Relaxed structures: Mg4ZnSe5

In Mg4ZnSe5, every Se atom was replaced by S or Te. Each began in the structure of Mg4ZnSe5, and the atoms and the lattice relaxed within its symmetry.

Mg4ZnSe5 (I-4m2), relaxed in PBEsol (VASP):
{"group": "I-4m2", "cell": {"a": 4.145, "c": 29.525}, "sites": [["Mg", "4e", 0, 0, 0.0967], ["Mg", "4e", 0, 0, 0.3011], ["Se", "2c", 0, 0.5, 0.25], ["Se", "4f", 0, 0.5, 0.0456], ["Se", "4f", 0, 0.5, 0.6477], ["Zn", "2b", 0, 0, 0.5]]}

Mg4ZnSe5 (I-4m2), relaxed in SCAN+rVV10 (VASP):
{"group": "I-4m2", "cell": {"a": 4.136, "c": 29.408}, "sites": [["Mg", "4e", 0, 0, 0.0969], ["Mg", "4e", 0, 0, 0.3011], ["Se", "2c", 0, 0.5, 0.25], ["Se", "4f", 0, 0.5, 0.046], ["Se", "4f", 0, 0.5, 0.6479], ["Zn", "2b", 0, 0, 0.5]]}

Mg4ZnS5 (I-4m2), relaxed in PBEsol (VASP):
{"group": "I-4m2", "cell": {"a": 3.944, "c": 28.071}, "sites": [["Mg", "4e", 0, 0, 0.0965], ["Mg", "4e", 0, 0, 0.3012], ["S", "2c", 0, 0.5, 0.25], ["S", "4f", 0, 0.5, 0.0455], ["S", "4f", 0, 0.5, 0.6476], ["Zn", "2b", 0, 0, 0.5]]}

Mg4ZnS5 (I-4m2), relaxed in SCAN+rVV10 (VASP):
{"group": "I-4m2", "cell": {"a": 3.936, "c": 27.976}, "sites": [["Mg", "4e", 0, 0, 0.0967], ["Mg", "4e", 0, 0, 0.3012], ["S", "2c", 0, 0.5, 0.25], ["S", "4f", 0, 0.5, 0.0459], ["S", "4f", 0, 0.5, 0.6477], ["Zn", "2b", 0, 0, 0.5]]}

Mg4ZnTe5 (I-4m2), relaxed in PBEsol (VASP):
{"group": "I-4m2", "cell": {"a": 4.491, "c": 31.998}, "sites": [["Mg", "4e", 0, 0, 0.0963], ["Mg", "4e", 0, 0, 0.3012], ["Te", "2c", 0, 0.5, 0.25], ["Te", "4f", 0, 0.5, 0.045], ["Te", "4f", 0, 0.5, 0.6475], ["Zn", "2b", 0, 0, 0.5]]}

Mg4ZnTe5 (I-4m2), relaxed in SCAN+rVV10 (VASP):
{"group": "I-4m2", "cell": {"a": 4.491, "c": 31.949}, "sites": [["Mg", "4e", 0, 0, 0.0964], ["Mg", "4e", 0, 0, 0.3012], ["Te", "2c", 0, 0.5, 0.25], ["Te", "4f", 0, 0.5, 0.0453], ["Te", "4f", 0, 0.5, 0.6476], ["Zn", "2b", 0, 0, 0.5]]}

Mg4ZnS5 (I-4m2), held on the lattice of Mg4ZnSe5, relaxed in r2SCAN (VASP):
{"group": "I-4m2", "cell": {"a": 4.154, "c": 29.507}, "sites": [["Mg", "4e", 0, 0, 0.0968], ["Mg", "4e", 0, 0, 0.3011], ["S", "2c", 0, 0.5, 0.25], ["S", "4f", 0, 0.5, 0.046], ["S", "4f", 0, 0.5, 0.6478], ["Zn", "2b", 0, 0, 0.5]]}

Mg4ZnS5 (I-4m2), held on the lattice of Mg4ZnSe5, relaxed in PBEsol (VASP):
{"group": "I-4m2", "cell": {"a": 4.145, "c": 29.525}, "sites": [["Mg", "4e", 0, 0, 0.0963], ["Mg", "4e", 0, 0, 0.3012], ["S", "2c", 0, 0.5, 0.25], ["S", "4f", 0, 0.5, 0.0453], ["S", "4f", 0, 0.5, 0.6475], ["Zn", "2b", 0, 0, 0.5]]}

Mg4ZnS5 (I-4m2), held on the lattice of Mg4ZnSe5, relaxed in SCAN+rVV10 (VASP):
{"group": "I-4m2", "cell": {"a": 4.136, "c": 29.408}, "sites": [["Mg", "4e", 0, 0, 0.0965], ["Mg", "4e", 0, 0, 0.3012], ["S", "2c", 0, 0.5, 0.25], ["S", "4f", 0, 0.5, 0.0457], ["S", "4f", 0, 0.5, 0.6476], ["Zn", "2b", 0, 0, 0.5]]}
